Relaxed structures: CaMnSi

One point defect at a time was put into CaMnSi: Ca vacancy; Si-on-Mn antisite. The perfect cell has 24 atoms. Its lattice was held, and the atoms relaxed.

CaMnSi (P4/nmm), spin-polarized, relaxed in PBE (Quantum ESPRESSO):
{"group": "P4/nmm", "origin": 2, "cell": {"a": 3.934, "c": 7.76}, "sites": [["Ca", "2c", 0.25, 0.25, 0.6757], ["Mn", "2a", 0.25, 0.75, 0], ["Si", "2c", 0.25, 0.25, 0.1752]]}

A neutral Ca vacancy in CaMnSi (P4/nmm), 24-atom cell, spin-polarized, relaxed in PBE (Quantum ESPRESSO):
{"group": "I4mm", "cell": {"a": 7.869, "c": 15.521}, "sites": [["Ca", "2a", 0, 0, 0.9102], ["Ca", "4b", 0, 0.5, 0.4131], ["Ca", "8c", 0.2481, 0.2481, 0.5855], ["Mn", "8d", 0, 0.2513, 0.2501], ["Mn", "8d", 0, 0.2571, 0.7507], ["Si", "2a", 0, 0, 0.1634], ["Si", "2a", 0, 0, 0.6723], ["Si", "4b", 0, 0.5, 0.1578], ["Si", "8c", 0.2478, 0.2478, 0.3386]]}

A neutral Si-on-Mn antisite in CaMnSi (P4/nmm), 24-atom cell, spin-polarized, relaxed in PBE (Quantum ESPRESSO):
{"group": "I-4m2", "cell": {"a": 7.869, "c": 15.521}, "sites": [["Ca", "8i", 0, 0.2463, 0.5874], ["Ca", "8i", 0, 0.2585, 0.0871], ["Mn", "2c", 0, 0.5, 0.25], ["Mn", "4e", 0, 0, 0.2447], ["Mn", "8h", 0.2396, 0.2604, 0.75], ["Si", "2d", 0, 0.5, 0.75], ["Si", "8i", 0, 0.2404, 0.8482], ["Si", "8i", 0, 0.2442, 0.3331]]}
